Relaxed structures: Mg3La4Ge

In Mg3La4Ge, one Mg atom in 12 (14-fold site) was replaced by Cd or Pb. All runs used one cell of 32 atoms, in which the atoms and the lattice relaxed.

Mg3La4Ge (P4/mmm), relaxed in r2SCAN+SOC:
{"group": "P4/mmm", "cell": {"a": 3.996, "c": 15.117}, "sites": [["Ge", "1d", 0.5, 0.5, 0.5], ["La", "2g", 0, 0, 0.1318], ["La", "2g", 0, 0, 0.3988], ["Mg", "1c", 0.5, 0.5, 0], ["Mg", "2h", 0.5, 0.5, 0.2591]]}

Mg3La4Ge (P4/mmm), relaxed in HSE06:
{"group": "P4/mmm", "cell": {"a": 3.991, "c": 15.112}, "sites": [["Ge", "1d", 0.5, 0.5, 0.5], ["La", "2g", 0, 0, 0.1337], ["La", "2g", 0, 0, 0.3988], ["Mg", "1c", 0.5, 0.5, 0], ["Mg", "2h", 0.5, 0.5, 0.2601]]}

Mg3La4Ge (P4/mmm), relaxed in HSE12:
{"group": "P4/mmm", "cell": {"a": 3.991, "c": 15.153}, "sites": [["Ge", "1d", 0.5, 0.5, 0.5], ["La", "2g", 0, 0, 0.1356], ["La", "2g", 0, 0, 0.3989], ["Mg", "1c", 0.5, 0.5, 0], ["Mg", "2h", 0.5, 0.5, 0.2608]]}

Cd substituting for Mg (14-fold site) in Mg3La4Ge (P4/mmm), 1 in 12, relaxed in r2SCAN:
{"group": "I4mm", "cell": {"a": 7.974, "c": 30.277}, "sites": [["Cd", "2a", 0, 0, 0.3743], ["Ge", "2a", 0, 0, 0.5103], ["Ge", "2a", 0, 0, 0.9903], ["Ge", "4b", 0, 0.5, 0.4996], ["La", "8c", 0.2427, 0.2427, 0.4492], ["La", "8c", 0.2435, 0.2435, 0.0504], ["La", "8c", 0.2449, 0.2449, 0.6844], ["La", "8c", 0.2492, 0.2492, 0.8162], ["Mg", "2a", 0, 0, 0.1256], ["Mg", "2a", 0, 0, 0.2483], ["Mg", "2a", 0, 0, 0.6143], ["Mg", "2a", 0, 0, 0.7516], ["Mg", "2a", 0, 0, 0.8843], ["Mg", "4b", 0, 0.5, 0.1204], ["Mg", "4b", 0, 0.5, 0.2502], ["Mg", "4b", 0, 0.5, 0.3797]]}

Cd substituting for Mg (14-fold site) in Mg3La4Ge (P4/mmm), 1 in 12, relaxed in PBEsol:
{"group": "I4mm", "cell": {"a": 7.843, "c": 29.705}, "sites": [["Cd", "2a", 0, 0, 0.3749], ["Ge", "2a", 0, 0, 0.5091], ["Ge", "2a", 0, 0, 0.9914], ["Ge", "4b", 0, 0.5, 0.4997], ["La", "8c", 0.2424, 0.2424, 0.4489], ["La", "8c", 0.2438, 0.2438, 0.0506], ["La", "8c", 0.2461, 0.2461, 0.6843], ["La", "8c", 0.2489, 0.2489, 0.8163], ["Mg", "2a", 0, 0, 0.1244], ["Mg", "2a", 0, 0, 0.2489], ["Mg", "2a", 0, 0, 0.6151], ["Mg", "2a", 0, 0, 0.7512], ["Mg", "2a", 0, 0, 0.8841], ["Mg", "4b", 0, 0.5, 0.1201], ["Mg", "4b", 0, 0.5, 0.2502], ["Mg", "4b", 0, 0.5, 0.3801]]}

Cd substituting for Mg (14-fold site) in Mg3La4Ge (P4/mmm), 1 in 12, relaxed in r2SCAN+SOC:
{"group": "I4mm", "cell": {"a": 7.973, "c": 30.269}, "sites": [["Cd", "2a", 0, 0, 0.3743], ["Ge", "2a", 0, 0, 0.5104], ["Ge", "2a", 0, 0, 0.9902], ["Ge", "4b", 0, 0.5, 0.4996], ["La", "8c", 0.2426, 0.2426, 0.4491], ["La", "8c", 0.2435, 0.2435, 0.0505], ["La", "8c", 0.2449, 0.2449, 0.6844], ["La", "8c", 0.2493, 0.2493, 0.8162], ["Mg", "2a", 0, 0, 0.1256], ["Mg", "2a", 0, 0, 0.2483], ["Mg", "2a", 0, 0, 0.6143], ["Mg", "2a", 0, 0, 0.7517], ["Mg", "2a", 0, 0, 0.8843], ["Mg", "4b", 0, 0.5, 0.1205], ["Mg", "4b", 0, 0.5, 0.2502], ["Mg", "4b", 0, 0.5, 0.3797]]}

Cd substituting for Mg (14-fold site) in Mg3La4Ge (P4/mmm), 1 in 12, relaxed in HSE06:
{"group": "I4mm", "cell": {"a": 7.97, "c": 30.255}, "sites": [["Cd", "2a", 0, 0, 0.3746], ["Ge", "2a", 0, 0, 0.5087], ["Ge", "2a", 0, 0, 0.9924], ["Ge", "4b", 0, 0.5, 0.4998], ["La", "8c", 0.2445, 0.2445, 0.4493], ["La", "8c", 0.2457, 0.2457, 0.0507], ["La", "8c", 0.2473, 0.2473, 0.6836], ["La", "8c", 0.2474, 0.2474, 0.8167], ["Mg", "2a", 0, 0, 0.1237], ["Mg", "2a", 0, 0, 0.2495], ["Mg", "2a", 0, 0, 0.6157], ["Mg", "2a", 0, 0, 0.7504], ["Mg", "2a", 0, 0, 0.8841], ["Mg", "4b", 0, 0.5, 0.1201], ["Mg", "4b", 0, 0.5, 0.2501], ["Mg", "4b", 0, 0.5, 0.3799]]}

Cd substituting for Mg (14-fold site) in Mg3La4Ge (P4/mmm), 1 in 12, relaxed in HSE12:
{"group": "I4mm", "cell": {"a": 7.975, "c": 30.278}, "sites": [["Cd", "2a", 0, 0, 0.3746], ["Ge", "2a", 0, 0, 0.5086], ["Ge", "2a", 0, 0, 0.9926], ["Ge", "4b", 0, 0.5, 0.4998], ["La", "8c", 0.2446, 0.2446, 0.4494], ["La", "8c", 0.2457, 0.2457, 0.0507], ["La", "8c", 0.2472, 0.2472, 0.817], ["La", "8c", 0.2473, 0.2473, 0.6833], ["Mg", "2a", 0, 0, 0.1237], ["Mg", "2a", 0, 0, 0.2495], ["Mg", "2a", 0, 0, 0.6155], ["Mg", "2a", 0, 0, 0.7504], ["Mg", "2a", 0, 0, 0.8842], ["Mg", "4b", 0, 0.5, 0.1201], ["Mg", "4b", 0, 0.5, 0.25], ["Mg", "4b", 0, 0.5, 0.3799]]}

Pb substituting for Mg (14-fold site) in Mg3La4Ge (P4/mmm), 1 in 12, relaxed in r2SCAN:
{"group": "I4mm", "cell": {"a": 7.963, "c": 30.476}, "sites": [["Ge", "2a", 0, 0, 0.514], ["Ge", "2a", 0, 0, 0.989], ["Ge", "4b", 0, 0.5, 0.4996], ["La", "8c", 0.2407, 0.2407, 0.4495], ["La", "8c", 0.2425, 0.2425, 0.0504], ["La", "8c", 0.2445, 0.2445, 0.8151], ["La", "8c", 0.2465, 0.2465, 0.685], ["Mg", "2a", 0, 0, 0.1255], ["Mg", "2a", 0, 0, 0.2477], ["Mg", "2a", 0, 0, 0.6142], ["Mg", "2a", 0, 0, 0.7499], ["Mg", "2a", 0, 0, 0.8853], ["Mg", "4b", 0, 0.5, 0.1206], ["Mg", "4b", 0, 0.5, 0.2503], ["Mg", "4b", 0, 0.5, 0.3789], ["Pb", "2a", 0, 0, 0.3757]]}

Pb substituting for Mg (14-fold site) in Mg3La4Ge (P4/mmm), 1 in 12, relaxed in PBEsol:
{"group": "I4mm", "cell": {"a": 7.837, "c": 29.875}, "sites": [["Ge", "2a", 0, 0, 0.5115], ["Ge", "2a", 0, 0, 0.9915], ["Ge", "4b", 0, 0.5, 0.4998], ["La", "8c", 0.2409, 0.2409, 0.4493], ["La", "8c", 0.2438, 0.2438, 0.0506], ["La", "8c", 0.2444, 0.2444, 0.8154], ["La", "8c", 0.2494, 0.2494, 0.6847], ["Mg", "2a", 0, 0, 0.1234], ["Mg", "2a", 0, 0, 0.2495], ["Mg", "2a", 0, 0, 0.6156], ["Mg", "2a", 0, 0, 0.7489], ["Mg", "2a", 0, 0, 0.885], ["Mg", "4b", 0, 0.5, 0.1202], ["Mg", "4b", 0, 0.5, 0.2501], ["Mg", "4b", 0, 0.5, 0.3795], ["Pb", "2a", 0, 0, 0.3757]]}

Pb substituting for Mg (14-fold site) in Mg3La4Ge (P4/mmm), 1 in 12, relaxed in r2SCAN+SOC:
{"group": "I4mm", "cell": {"a": 7.962, "c": 30.458}, "sites": [["Ge", "2a", 0, 0, 0.5139], ["Ge", "2a", 0, 0, 0.9889], ["Ge", "4b", 0, 0.5, 0.4995], ["La", "8c", 0.2408, 0.2408, 0.4494], ["La", "8c", 0.2425, 0.2425, 0.0504], ["La", "8c", 0.2451, 0.2451, 0.8153], ["La", "8c", 0.2459, 0.2459, 0.6849], ["Mg", "2a", 0, 0, 0.1257], ["Mg", "2a", 0, 0, 0.2472], ["Mg", "2a", 0, 0, 0.614], ["Mg", "2a", 0, 0, 0.7503], ["Mg", "2a", 0, 0, 0.8852], ["Mg", "4b", 0, 0.5, 0.1206], ["Mg", "4b", 0, 0.5, 0.2503], ["Mg", "4b", 0, 0.5, 0.379], ["Pb", "2a", 0, 0, 0.3759]]}

Pb substituting for Mg (14-fold site) in Mg3La4Ge (P4/mmm), 1 in 12, relaxed in HSE06:
{"group": "I4mm", "cell": {"a": 7.969, "c": 30.345}, "sites": [["Ge", "2a", 0, 0, 0.5132], ["Ge", "2a", 0, 0, 0.9903], ["Ge", "4b", 0, 0.5, 0.4994], ["La", "8c", 0.2419, 0.2419, 0.4493], ["La", "8c", 0.2441, 0.2441, 0.0508], ["La", "8c", 0.2442, 0.2442, 0.8152], ["La", "8c", 0.249, 0.249, 0.6847], ["Mg", "2a", 0, 0, 0.1242], ["Mg", "2a", 0, 0, 0.2488], ["Mg", "2a", 0, 0, 0.6149], ["Mg", "2a", 0, 0, 0.7495], ["Mg", "2a", 0, 0, 0.8849], ["Mg", "4b", 0, 0.5, 0.1207], ["Mg", "4b", 0, 0.5, 0.2501], ["Mg", "4b", 0, 0.5, 0.3789], ["Pb", "2a", 0, 0, 0.3758]]}

Pb substituting for Mg (14-fold site) in Mg3La4Ge (P4/mmm), 1 in 12, relaxed in HSE12:
{"group": "I4mm", "cell": {"a": 7.987, "c": 30.27}, "sites": [["Ge", "2a", 0, 0, 0.5133], ["Ge", "2a", 0, 0, 0.9904], ["Ge", "4b", 0, 0.5, 0.4992], ["La", "8c", 0.2422, 0.2422, 0.4493], ["La", "8c", 0.2434, 0.2434, 0.8149], ["La", "8c", 0.2443, 0.2443, 0.051], ["La", "8c", 0.2499, 0.2499, 0.185], ["Mg", "2a", 0, 0, 0.1239], ["Mg", "2a", 0, 0, 0.2496], ["Mg", "2a", 0, 0, 0.6149], ["Mg", "2a", 0, 0, 0.7494], ["Mg", "2a", 0, 0, 0.885], ["Mg", "4b", 0, 0.5, 0.1209], ["Mg", "4b", 0, 0.5, 0.2501], ["Mg", "4b", 0, 0.5, 0.3787], ["Pb", "2a", 0, 0, 0.375]]}
